Crystal record: Tl2ZnGeSe4 (I-42m)

The starting structure is that of TlAlSe2 (I4/mcm), with Al replaced by equal parts of Zn and Ge in one ordered arrangement.

Quantum ESPRESSO relaxed the cell in PBEsol, with GBRV 1.5 ultrasoft PBEsol pseudopotentials, cutoffs of 45 Ry for the orbitals and 360 Ry for the density, and Gaussian smearing of 0.02 eV. That geometry also served for the hybrid HSE06@PBE (GPAW). A copy was also relaxed with the machine-learned potential PET-OMAD-S.

Computing times, on virtual CPUs of a shared server
Method | k-points | One run
PBEsol (Quantum ESPRESSO) | 5×5×5 | 3.2 min on 2 CPUs
HSE06@PBE (GPAW) | 3×3×3 | not given
PET-OMAD-S | n/a | under 1 s on 1 CPU
One run is the wall time to compute the 8-atom cell from scratch, at fixed geometry with those k-points, plus any analysis of its bands, orbitals and charges, which differs between methods.

Spin-orbit coupling is left out of the properties listed below, though the crystal holds Tl.

The crystal is tetragonal (I-42m). Its primitive cell in extended XYZ format, in Å:
8
Lattice="-3.9583 3.9583 3.196 3.9583 -3.9583 3.196 3.9583 3.9583 -3.196" pbc="T T T"
Zn 0 0 0
Ge 0 0 3.196
Se 2.656 2.656 1.523
Se 1.302 -1.302 1.673
Se 1.302 1.302 4.719
Se -1.302 1.302 1.673
Tl 3.958 0 0
Tl 0 3.958 0

Zn has 4 Se at 2.49 Å; Ge has 4 Se at 2.39 Å.

Method | Band gap (eV) | Formation energy (eV/atom) | Volume per atom (Å³) | Bulk modulus (GPa)
PBEsol | 0.22 | −0.411 | 25.04 | n/a
HSE06@PBE | 0.73 | n/a | n/a | n/a
PET-OMAD-S | n/a | −0.419 | 25.19 | 31

The PBEsol gap is so narrow that the bands may be crossed or inverted.

At 0 K, PET-OMAD-S finds no imaginary vibration in a supercell of 64 atoms.